Relaxed structures: InGaAl4N6

Biaxial strain was applied to InGaAl4N6 in the (0001) plane. Positive strain is tensile. The atoms and the rest of the lattice relaxed, so that the only stress is the imposed one.

InGaAl4N6 (P3m1), -0.75% biaxial strain in the (0001) plane, relaxed in PBEsol (VASP):
{"group": "P3m1", "cell": {"a": 3.162, "c": 15.631}, "sites": [["Al", "1a", 0, 0, 0.3221], ["Al", "1a", 0, 0, 0.679], ["Al", "1b", "1/3", "2/3", 0.1635], ["Al", "1b", "1/3", "2/3", 0.8378], ["Ga", "1a", 0, 0, 0.0013], ["In", "1b", "1/3", "2/3", 0.5027], ["N", "1a", 0, 0, 0.1262], ["N", "1a", 0, 0, 0.4418], ["N", "1a", 0, 0, 0.8001], ["N", "1b", "1/3", "2/3", 0.2845], ["N", "1b", "1/3", "2/3", 0.6422], ["N", "1b", "1/3", "2/3", 0.9588]]}

InGaAl4N6 (P3m1), +0.75% biaxial strain in the (0001) plane, relaxed in PBEsol (VASP):
{"group": "P3m1", "cell": {"a": 3.209, "c": 15.501}, "sites": [["Al", "1a", 0, 0, 0.3215], ["Al", "1a", 0, 0, 0.6785], ["Al", "1b", "1/3", "2/3", 0.163], ["Al", "1b", "1/3", "2/3", 0.8372], ["Ga", "1a", 0, 0, 0.0006], ["In", "1b", "1/3", "2/3", 0.5015], ["N", "1a", 0, 0, 0.127], ["N", "1a", 0, 0, 0.4426], ["N", "1a", 0, 0, 0.8007], ["N", "1b", "1/3", "2/3", 0.2852], ["N", "1b", "1/3", "2/3", 0.6428], ["N", "1b", "1/3", "2/3", 0.9595]]}

InGaAl4N6 (P3m1), +1.5% biaxial strain in the (0001) plane, relaxed in PBEsol (VASP):
{"group": "P3m1", "cell": {"a": 3.233, "c": 15.434}, "sites": [["Al", "1a", 0, 0, 0.3213], ["Al", "1a", 0, 0, 0.6782], ["Al", "1b", "1/3", "2/3", 0.1627], ["Al", "1b", "1/3", "2/3", 0.8368], ["Ga", "1a", 0, 0, 0.0003], ["In", "1b", "1/3", "2/3", 0.5008], ["N", "1a", 0, 0, 0.1273], ["N", "1a", 0, 0, 0.443], ["N", "1a", 0, 0, 0.801], ["N", "1b", "1/3", "2/3", 0.2855], ["N", "1b", "1/3", "2/3", 0.643], ["N", "1b", "1/3", "2/3", 0.9599]]}

InGaAl4N6 (P3m1), +1.5% biaxial strain in the (0001) plane, other dimensions held, relaxed in PBEsol (VASP):
{"group": "P3m1", "cell": {"a": 3.233, "c": 15.566}, "sites": [["Al", "1a", 0, 0, 0.3216], ["Al", "1a", 0, 0, 0.6784], ["Al", "1b", "1/3", "2/3", 0.163], ["Al", "1b", "1/3", "2/3", 0.8371], ["Ga", "1a", 0, 0, 0.0006], ["In", "1b", "1/3", "2/3", 0.5011], ["N", "1a", 0, 0, 0.1271], ["N", "1a", 0, 0, 0.4428], ["N", "1a", 0, 0, 0.8007], ["N", "1b", "1/3", "2/3", 0.2853], ["N", "1b", "1/3", "2/3", 0.6427], ["N", "1b", "1/3", "2/3", 0.9596]]}
